Relaxed structures: Ag3SeF2

In Ag3SeF2, every Ag atom was replaced by Cu or Au. Each began in the structure of Ag3SeF2, and the atoms and the lattice relaxed within its symmetry.

Ag3SeF2 (Immm), relaxed in HSE06 (our DFT code):
{"group": "Immm", "cell": {"a": 3.357, "b": 5.317, "c": 11.557}, "sites": [["Ag", "2a", 0, 0, 0], ["Ag", "4i", 0, 0, 0.3256], ["F", "4j", 0, 0.5, 0.3147], ["Se", "2d", 0, 0.5, 0]]}

Ag3SeF2 (Immm), relaxed in HISS (our DFT code) (doubtful: it relaxed to a cell whose proportions differ from the given one's by over 8%):
{"group": "Immm", "cell": {"a": 3.279, "b": 5.339, "c": 11.63}, "sites": [["Ag", "2a", 0, 0, 0], ["Ag", "4i", 0, 0, 0.3227], ["F", "4j", 0, 0.5, 0.3193], ["Se", "2d", 0, 0.5, 0]]}

Ag3SeF2 (Immm), relaxed in LDA (SIESTA):
{"group": "Immm", "cell": {"a": 3.323, "b": 5.136, "c": 11.003}, "sites": [["Ag", "2a", 0, 0, 0], ["Ag", "4i", 0, 0, 0.3162], ["F", "4j", 0, 0.5, 0.327], ["Se", "2d", 0, 0.5, 0]]}

Cu3SeF2 (Immm), unstable to distortion according to a learned potential, relaxed in PBEsol (our DFT code):
{"group": "Immm", "cell": {"a": 3.212, "b": 4.548, "c": 11.039}, "sites": [["Cu", "2a", 0, 0, 0], ["Cu", "4i", 0, 0, 0.3371], ["F", "4j", 0, 0.5, 0.2819], ["Se", "2d", 0, 0.5, 0]]}

Cu3SeF2 (Immm), unstable to distortion according to a learned potential, relaxed in HISS (our DFT code):
{"group": "Immm", "cell": {"a": 3.187, "b": 4.696, "c": 10.941}, "sites": [["Cu", "2a", 0, 0, 0], ["Cu", "4i", 0, 0, 0.3307], ["F", "4j", 0, 0.5, 0.2938], ["Se", "2d", 0, 0.5, 0]]}

Cu3SeF2 (Immm), unstable to distortion according to a learned potential, relaxed in LDA (SIESTA):
{"group": "Immm", "cell": {"a": 3.198, "b": 4.636, "c": 10.297}, "sites": [["Cu", "2a", 0, 0, 0], ["Cu", "4i", 0, 0, 0.3223], ["F", "4j", 0, 0.5, 0.3063], ["Se", "2d", 0, 0.5, 0]]}

Au3SeF2 (Immm), unstable to distortion according to a learned potential, relaxed in PBEsol (our DFT code) (doubtful: two programs disagree under PBEsol):
{"group": "Immm", "cell": {"a": 3.55, "b": 4.912, "c": 12.342}, "sites": [["Au", "2a", 0, 0, 0], ["Au", "4i", 0, 0, 0.3543], ["F", "4j", 0, 0.5, 0.2541], ["Se", "2d", 0, 0.5, 0]]}

Au3SeF2 (Immm), unstable to distortion according to a learned potential, relaxed in r2SCAN+SOC (our DFT code):
{"group": "Immm", "cell": {"a": 3.591, "b": 4.931, "c": 12.311}, "sites": [["Au", "2a", 0, 0, 0], ["Au", "4i", 0, 0, 0.3532], ["F", "4j", 0, 0.5, 0.2548], ["Se", "2d", 0, 0.5, 0]]}

Au3SeF2 (Immm), unstable to distortion according to a learned potential, relaxed in HSE06 (our DFT code):
{"group": "Immm", "cell": {"a": 3.627, "b": 4.938, "c": 12.56}, "sites": [["Au", "2a", 0, 0, 0], ["Au", "4i", 0, 0, 0.3564], ["F", "4j", 0, 0.5, 0.2465], ["Se", "2d", 0, 0.5, 0]]}

Au3SeF2 (Immm), unstable to distortion according to a learned potential, relaxed in HISS (our DFT code):
{"group": "Immm", "cell": {"a": 3.622, "b": 4.915, "c": 12.383}, "sites": [["Au", "2a", 0, 0, 0], ["Au", "4i", 0, 0, 0.3544], ["F", "4j", 0, 0.5, 0.2504], ["Se", "2d", 0, 0.5, 0]]}

Cu3SeF2 (Immm), held on the lattice of Ag3SeF2, relaxed in r2SCAN (our DFT code):
{"group": "Immm", "cell": {"a": 3.443, "b": 5.239, "c": 11.146}, "sites": [["Cu", "2a", 0, 0, 0], ["Cu", "4i", 0, 0, 0.3354], ["F", "4j", 0, 0.5, 0.2719], ["Se", "2d", 0, 0.5, 0]]}

Cu3SeF2 (Immm), held on the lattice of Ag3SeF2, relaxed in PBEsol (our DFT code):
{"group": "Immm", "cell": {"a": 3.368, "b": 5.155, "c": 11.288}, "sites": [["Cu", "2a", 0, 0, 0], ["Cu", "4i", 0, 0, 0.3398], ["F", "4j", 0, 0.5, 0.2645], ["Se", "2d", 0, 0.5, 0]]}

Cu3SeF2 (Immm), held on the lattice of Ag3SeF2, relaxed in HISS (our DFT code) (doubtful: it relaxed to a cell whose proportions differ from the given one's by over 8%):
{"group": "Immm", "cell": {"a": 3.279, "b": 5.338, "c": 11.632}, "sites": [["Cu", "2a", 0, 0, 0], ["Cu", "4i", 0, 0, 0.3351], ["F", "4j", 0, 0.5, 0.2721], ["Se", "2d", 0, 0.5, 0]]}

Cu3SeF2 (Immm), held on the lattice of Ag3SeF2, relaxed in LDA (SIESTA):
{"group": "Immm", "cell": {"a": 3.325, "b": 5.135, "c": 10.995}, "sites": [["Cu", "2a", 0, 0, 0], ["Cu", "4i", 0, 0, 0.3282], ["F", "4j", 0, 0.5, 0.2842], ["Se", "2d", 0, 0.5, 0]]}
